In2GaB3Al2P8 (Pm)

In2GaB3Al2P8 was derived from InGa2AlP4 (Amm2; itself made from GaAlP2 by substitution) by replacing 75% of the Ga by B in an ordered pattern.

How was it computed?
The geometry is from r2SCAN (our DFT code, 500 eV cutoff) under symmetry constraints. Single-point runs followed with the hybrid PBEsol0 (our DFT code). Values from PBEsol (our DFT code) follow a separate relaxation.

Computing times, on virtual CPUs of a shared Intel Xeon (Granite Rapids) server
Method | k-points | One run
r2SCAN (our DFT code) | 6×3×3 | 2.7 min on 2 CPUs
r2SCAN (VASP) | 6×3×3 | not given
PBEsol (our DFT code) | 6×3×3 | 2.3 min on 1 CPU
SCAN (VASP) | 6×3×3 | not given
PBEsol0 (our DFT code) | 4×2×2 | 14 min on 1 CPU
One run is the wall time to compute the 16-atom cell from scratch, at fixed geometry with those k-points, plus any analysis of its bands, orbitals and charges, which differs between methods.

The formation energy's elemental references include orthorhombic P.

Where are the atoms?
The crystal is monoclinic (Pm). Its primitive cell in POSCAR format:
In2GaB3Al2P8
1.0
3.6365 0 0
0 3.6546 10.8402
0 -3.654 10.84
Al P B Ga In
2 8 3 1 2
Direct
0.5 0.132 0.1072
0.5 0.3947 0.3655
0 0.6731 0.7279
0.5 0.2894 0.801
0 0.2124 0.1639
0.5 0.8126 0.2938
0 0.9466 0.959
0.5 0.527 0.0689
0 0.4613 0.4373
0.5 0.0812 0.5501
0 0.4861 0.0086
0 0.7582 0.2481
0 0.2457 0.7483
0 0.0078 0.4941
0.5 0.6151 0.632
0.5 0.8567 0.8943

What does the calculation predict?
Band gap (eV): r2SCAN gives 0.68, PBEsol0 gives 1.78, PBEsol gives 0.31
Formation energy (eV/atom): r2SCAN gives −0.229, PBEsol gives −0.137
Volume per atom (Å³): r2SCAN gives 18.01, PBEsol gives 17.73
Bulk modulus (GPa): PBEsol gives 98

In r2SCAN the gap is direct; the valence edge is mainly P p; the conduction edge is mainly B p and P s.

What is known of its stability?
At 0 K, PBEsol finds no imaginary vibration at the zone centre. Its r2SCAN energy of mixing from InGa2AlP4 and InB2AlP4 in the Amm2 structure is +27 meV/atom.